Relaxed structures: GeBiSbTe4

One point defect at a time was put into GeBiSbTe4: Sb vacancy; Bi vacancy; Sb interstitial. The perfect cell has 28 atoms. Its lattice was held, and the atoms relaxed.

A neutral Sb vacancy in GeBiSbTe4 (R3m), 28-atom cell, relaxed in rev-vdW-DF2 (VASP):
{"group": "R3m", "cell": {"a": 8.651, "c": 41.168}, "sites": [["Bi", "3a", 0, 0, 0.0776], ["Bi", "9b", 0.0048, 0.5024, 0.0735], ["Ge", "3a", 0, 0, 0.5071], ["Ge", "9b", 0.0053, 0.5027, 0.5019], ["Sb", "9b", 0.011, 0.5055, 0.9281], ["Te", "3a", 0, 0, 0.2085], ["Te", "3a", 0, 0, 0.3611], ["Te", "3a", 0, 0, 0.634], ["Te", "3a", 0, 0, 0.7915], ["Te", "9b", 0.0116, 0.5058, 0.6319], ["Te", "9b", 0.1668, 0.3337, 0.1252], ["Te", "9b", 0.1672, 0.3345, 0.5413], ["Te", "9b", 0.168, 0.336, 0.6971]]}

A neutral Bi vacancy in GeBiSbTe4 (R3m), 28-atom cell, relaxed in rev-vdW-DF2 (VASP):
{"group": "R3m", "cell": {"a": 8.651, "c": 41.168}, "sites": [["Bi", "9b", 0.1709, 0.3418, 0.9048], ["Ge", "3a", 0, 0, 0.9946], ["Ge", "9b", 0.1683, 0.3365, 0.3339], ["Sb", "3a", 0, 0, 0.4208], ["Sb", "9b", 0.1685, 0.337, 0.7598], ["Te", "3a", 0, 0, 0.1378], ["Te", "3a", 0, 0, 0.2938], ["Te", "3a", 0, 0, 0.711], ["Te", "3a", 0, 0, 0.8637], ["Te", "9b", 0.0019, 0.501, 0.1333], ["Te", "9b", 0.1667, 0.3334, 0.6272], ["Te", "9b", 0.1671, 0.3342, 0.0433], ["Te", "9b", 0.175, 0.35, 0.1985]]}

A neutral Sb interstitial in GeBiSbTe4 (R3m), 28-atom cell, relaxed in rev-vdW-DF2 (VASP):
29
Lattice="8.6513 0 0 -4.3257 -7.4923 0 0 -4.9949 -13.7226" pbc="T T T"
Ge 0.025 -5.009 -13.67
Ge -2.113 -8.769 -13.618
Ge 2.225 -8.715 -13.596
Ge 4.334 -5.062 -13.596
Te 2.229 -11.277 -12.076
Te -2.17 -11.287 -12.038
Te 0.039 -7.461 -12.038
Te 4.341 -7.501 -11.981
Sb 0.047 -10.017 -10.258
Sb 4.399 -10.081 -10.066
Sb 2.23 -6.282 -10.091
Sb 6.604 -6.261 -10.066
Te -2.006 -8.832 -8.502
Te 2.158 -8.853 -8.436
Te 4.42 -4.935 -8.436
Te 0.044 -5.02 -8.325
Sb 2.855 -6.643 -6.367
Te 5.203 -7.999 -5.642
Te 6.48 -3.741 -5.438
Te -0.027 -7.431 -5.29
Te 2.096 -3.753 -5.29
Bi 4.339 -2.505 -3.625
Bi 2.174 -6.25 -3.473
Bi -2.178 -6.161 -3.527
Bi -0.079 -2.526 -3.527
Te 2.17 -1.253 -1.577
Te -0.047 -4.968 -1.501
Te 4.321 -4.949 -1.517
Te 6.446 -1.268 -1.517
